Crystal record: HfNbSn2Te8 (Cm)

This crystal was derived from HfNbSn2S8 (Cm; itself made from SnS2 by substitution) by replacing S by Te.

How was it computed?
PBE+D3(BJ): plane-wave DFT (VASP), gave the structure

Computing times, on virtual CPUs of a shared server
Method | k-points | One run
PBE+D3(BJ) (VASP) | 8×5×8 | 4.7 min on 12 CPUs
One run is the wall time to compute the 12-atom cell from scratch, at fixed geometry with those k-points, plus any analysis of its bands, orbitals and charges, which differs between methods.

The density of states is a broadened average over interpolated bands, and can be 20% or more from the value at the Fermi level itself.

What does the calculation predict?
Formation energy (eV/atom): PBE+D3(BJ) gives −0.339
Volume per atom (Å³): PBE+D3(BJ) gives 29.45
Density of states within 0.4 eV of E_F (states/eV per atom): PBE+D3(BJ) gives 0.49

It has no band gap in PBE+D3(BJ).

Where are the atoms?
data_HfNbSn2Te8
_symmetry_space_group_name_H-M 'Cm'
_symmetry_Int_Tables_number 8
_cell_length_a 25.658
_cell_length_b 3.837
_cell_length_c 7.408
_cell_angle_alpha 90
_cell_angle_beta 104.32
_cell_angle_gamma 90
loop_
_atom_site_label
_atom_site_fract_x
_atom_site_fract_y
_atom_site_fract_z
Te1 0.9289 0 0.2443
Te2 0.3204 0 0.024
Te3 0.4276 0 0.7684
Te4 0.8188 0 0.472
Te5 0.1809 0 0.4903
Te6 0.568 0 0.2137
Te7 0.6843 0 0.0375
Te8 0.071 0 0.7521
Nb1 0.2505 0 0.2593
Sn1 0.5011 0 0.5004
Sn2 0.7508 0 0.7503
Hf1 0.9977 0 0.9877